Mg2SnZrO6 (I4/m)

This crystal was modelled from Sr2HfTiO6 (I4/m; itself made from SrTiO3 by substitution) by replacing Hf by Sn, then replacing Ti by Zr, then replacing Sr by Mg.

How was it computed?
r2SCAN: meta-GGA DFT (VASP), gave the structure
PBEsol: plane-wave DFT (Quantum ESPRESSO), relaxed for itself
MACE-MPA-0: machine-learned potential, relaxed for itself

Computing times, on virtual CPUs of a shared server
Method | k-points | One run
r2SCAN (VASP) | 6×6×6 | not given
r2SCAN (GPAW) | 6×6×6 | 15 min on 8 CPUs
PBEsol (Quantum ESPRESSO) | 6×6×6 | not given
r2SCAN+rVV10 (VASP) | 6×6×6 | not given
MACE-MPA-0 | n/a | under 1 s on 1 CPU
One run is the wall time to compute the 10-atom cell from scratch, at fixed geometry with those k-points, plus any analysis of its bands, orbitals and charges, which differs between methods.

A machine-learned potential finds that this structure, once disturbed, distorts and gains at least 298 meV per atom.

What does the calculation predict?
Band gap (eV): r2SCAN gives 2.91, PBEsol gives 2.20
Formation energy (eV/atom): r2SCAN gives −2.527, PBEsol gives −2.350, MACE-MPA-0 gives −2.377
Volume per atom (Å³): r2SCAN gives 12.15, PBEsol gives 12.11, MACE-MPA-0 gives 12.61
Harmonic-mean electron mass (m_e): r2SCAN gives 0.345

In r2SCAN the gap is nearly direct; the valence edge is mainly O p; the conduction edge is mainly Mg s and O s.

What is known of its stability?
At 0 K, MACE-MPA-0 finds it unstable, with imaginary vibration at the zone centre (down to 275i cm⁻¹).

Where are the atoms?
The crystal is tetragonal (I4/m). Its primitive cell in extended XYZ format, in Å:
10
Lattice="-2.7781 2.7781 3.9349 2.7781 -2.7781 3.9349 2.7781 2.7781 -3.9349" pbc="T T T"
O -0.881 1.872 3.935
O 0.906 1.897 0
O 1.872 0.881 3.935
O 3.659 0.906 0
O 0 0 5.885
O 0 0 1.985
Zr 0 0 0
Mg 0 2.778 1.967
Mg 2.778 0 1.967
Sn 0 0 3.935